Tetragonal Zn9Ni2Au from first principles

This crystal was built from Pd9Ni2Au (P4/mmm) by replacing Pd by Zn.

The geometry is from PBEsol (VASP, 500 eV cutoff) under symmetry constraints. Single-point runs followed with the hybrid HSE06 (VASP). Values from the machine-learned potential MACE-MPA-0 and r2SCAN-L (VASP) follow a separate relaxation.

Computing times, on virtual CPUs of a shared Intel Xeon server
Method | k-points | One run
PBEsol (VASP) | 8×8×3 | not given
r2SCAN (GPAW) | 8×8×3 | 7.2 min on 8 CPUs
r2SCAN-L (VASP) | 8×8×3 | not given
HSE06 (VASP) | 8×8×4 | not given
MACE-MPA-0 | n/a | under 1 s on 1 CPU
PBEsol+DMFT (w2dynamics) | 10×10×4 | not given
One run is the wall time to compute the 12-atom cell from scratch, at fixed geometry with those k-points, plus any analysis of its bands, orbitals and charges, which differs between methods. HSE06 (VASP) takes its exact exchange from every second k-point along each axis. DMFT's k-points and times are for primitive cells, which can have fewer atoms, and one run covers its bands and all the iterations of its loop.

The properties listed below are for a state with no moment on Ni. HSE06 tends to make a metal's bands too wide and its moments too large, so a GGA is often nearer to measurement. r2SCAN-L is an orbital-free form of r2SCAN, which takes the density's Laplacian in place of the kinetic energy density. The density of states is a broadened average over interpolated bands, and can be 20% or more from the value at the Fermi level itself.

Property | PBEsol | HSE06 | MACE-MPA-0 | r2SCAN-L
Formation energy (eV/atom) | −0.158 | n/a | −0.144 | −0.128
Volume per atom (Å³) | 13.20 | n/a | 13.87 | 13.65
Bulk modulus (GPa) | n/a | n/a | 103 | n/a
Density of states within 0.4 eV of E_F (states/eV per atom) | 0.31 | 0.23 | n/a | 0.31

It has no band gap in PBEsol, and the states at the Fermi level are mainly Ni d and Zn p. It has none in HSE06 either. Dynamical mean-field theory (PBEsol+DMFT in w2dynamics; U = 8.5 eV and J = 0.93 eV on Ni d) describes the paramagnet at 600 K. Such results depend on U and J. The paramagnet is a Fermi liquid. It has a mass enhancement of 1.1 and no large unscreened d moment.

At 0 K, MACE-MPA-0 finds no imaginary vibration in a supercell of 48 atoms.

data_Zn9Ni2Au
_symmetry_space_group_name_H-M 'P4/mmm'
_symmetry_Int_Tables_number 123
_cell_length_a 3.787
_cell_length_b 3.787
_cell_length_c 11.042
_cell_angle_alpha 90
_cell_angle_beta 90
_cell_angle_gamma 90
loop_
_atom_site_label
_atom_site_fract_x
_atom_site_fract_y
_atom_site_fract_z
Ni1 0 0 0.3425
Zn1 0.5 0.5 0
Zn2 0 0.5 0.5
Zn3 0.5 0.5 0.3391
Zn4 0 0.5 0.1819
Au1 0 0 0